Relaxed structures: MnNiAs2

In MnNiAs2, every As atom was replaced by P, Sb or Bi. Each began in the structure of MnNiAs2, and the atoms and the lattice relaxed within its symmetry.

MnNiSb2 (P-3m1), spin-polarized, not the ground state, relaxed in PBE (VASP):
{"group": "P-3m1", "cell": {"a": 3.988, "c": 5.44}, "sites": [["Mn", "1a", 0, 0, 0], ["Ni", "1b", 0, 0, 0.5], ["Sb", "2d", "1/3", "2/3", 0.2626]]}

MnNiP2 (P-3m1), held on the lattice of MnNiAs2, spin-polarized, relaxed in PBE (VASP):
{"group": "P-3m1", "cell": {"a": 3.573, "c": 5.41}, "sites": [["Mn", "1a", 0, 0, 0], ["Ni", "1b", 0, 0, 0.5], ["P", "2d", "1/3", "2/3", 0.2615]]}
